Ca4V2O7 (Cmce)

The starting structure is that of Ca4Mn2O7 (Cmce), with Mn replaced by V.

Method
VASP relaxed the atoms and the lattice in PBE+U, with PBE PAW potentials (O, Ca_pv, V_pv), a 520 eV cutoff, Gaussian smearing of 0.05 eV, U = 3.25 eV on V d and 5×5×2 k-points along the computed cell's own vectors. r2SCAN was run once at that geometry, with no U, from the same starting spins. The spins are collinear and spin–orbit coupling is left out, so no moment has an orbital part. An atom's moment is the part within a sphere round it, so the atoms' moments needn't add up to the cell's. In a test, such moments on V to Ni lay typically 0.2 to 0.4 μB from measured ordered moments. In a test, a search of spin orders like the one below ended with antiparallel spins for three in four known antiferromagnets, and with parallel ones for seven in eight ferromagnets.

Computing times, on virtual CPUs of a shared Intel Xeon server
Method | k-points | Work | Runs | Total CPU time
PBE+U (VASP) | 5×5×2 | 1 cell of 26 atoms, relaxed | 10 | 13 h
r2SCAN (VASP) | 5×5×2 | 1 cell of 26 atoms, fixed geometry | 1 | 85 min
A total includes any relaxation, mostly from another method's geometry, and further runs for band edges, spin states, other properties or references, whose cells and meshes can differ.

The PBE+U formation energy is against the pure elements, each relaxed by the same method but with no U on V. It includes the fitted corrections of Wang et al. (2021) that the Materials Project uses: −0.687 eV for each O and −1.700 eV for each V. In a test on known compounds, such values lay typically 0.05 eV per atom from measured enthalpies, and over 0.18 in one case of ten. It doesn't show whether the crystal is stable against other compounds.

Structure
The crystal is orthorhombic (Cmce). Its 26-atom cell in extended XYZ format, in Å:
26
Lattice="6.5471 -2.6577 0 6.5471 2.6577 0 0 0 9.8087" pbc="T T T"
O 6.547 0 0
O 0 0 4.904
O 6.547 -2.108 8.027
O 6.547 0.55 6.686
O 6.547 -0.55 3.123
O 6.547 2.108 1.782
O 4.402 1.301 3.667
O 8.692 -1.357 1.237
O 8.692 1.357 8.572
O 4.402 -1.301 6.141
O 8.692 -1.301 6.141
O 4.402 1.357 8.572
O 8.692 1.301 3.667
O 4.402 -1.357 1.237
Ca 8.641 -1.457 3.702
Ca 4.453 1.201 1.202
Ca 4.453 -1.201 8.607
Ca 8.641 1.457 6.106
Ca 4.453 -1.457 3.702
Ca 8.641 1.201 1.202
Ca 8.641 -1.201 8.607
Ca 4.453 1.457 6.106
V 6.547 -1.323 1.367
V 6.547 -1.335 6.271
V 6.547 1.335 3.538
V 6.547 1.323 8.442

Spin moments in μB, in the same order of atoms:
PBE+U: 0.00 0.00 0.00 0.00 0.00 0.00 0.00 0.00 0.00 0.00 0.00 0.00 0.00 0.00 0.00 0.00 0.00 0.00 0.00 0.00 0.00 0.00 1.84 1.84 −1.84 −1.84
r2SCAN: 0.00 0.00 0.00 0.00 0.00 0.00 0.01 −0.01 0.01 −0.01 −0.01 0.01 0.01 −0.01 0.00 0.00 0.00 0.00 0.00 0.00 0.00 0.00 −1.76 −1.76 1.76 1.76

Results
Net spin moment of the 26-atom cell: PBE+U gives 0.00 μB, r2SCAN gives 0.02 μB
Formation energy: PBE+U gives −2.939 eV/atom
Volume: PBE+U gives 13.13 Å³ per atom

In PBE+U the state given has antiparallel spins that cancel, and a gap at the computed k-points. Its spins started with sizes of 3 μB on V. The crystal was first relaxed from a start with parallel spins, and two other patterns of signs were then tried at that geometry. The lower lay 54 meV per atom of V below the first state, so it was relaxed in its turn and is the one given. The first had parallel spins, with a net moment of 8.00 μB for this cell. An order that wasn't tried may lie lower. The relaxation kept the symmetry of the atoms and their starting spins. Any distortions of under 0.02 Å were then averaged out.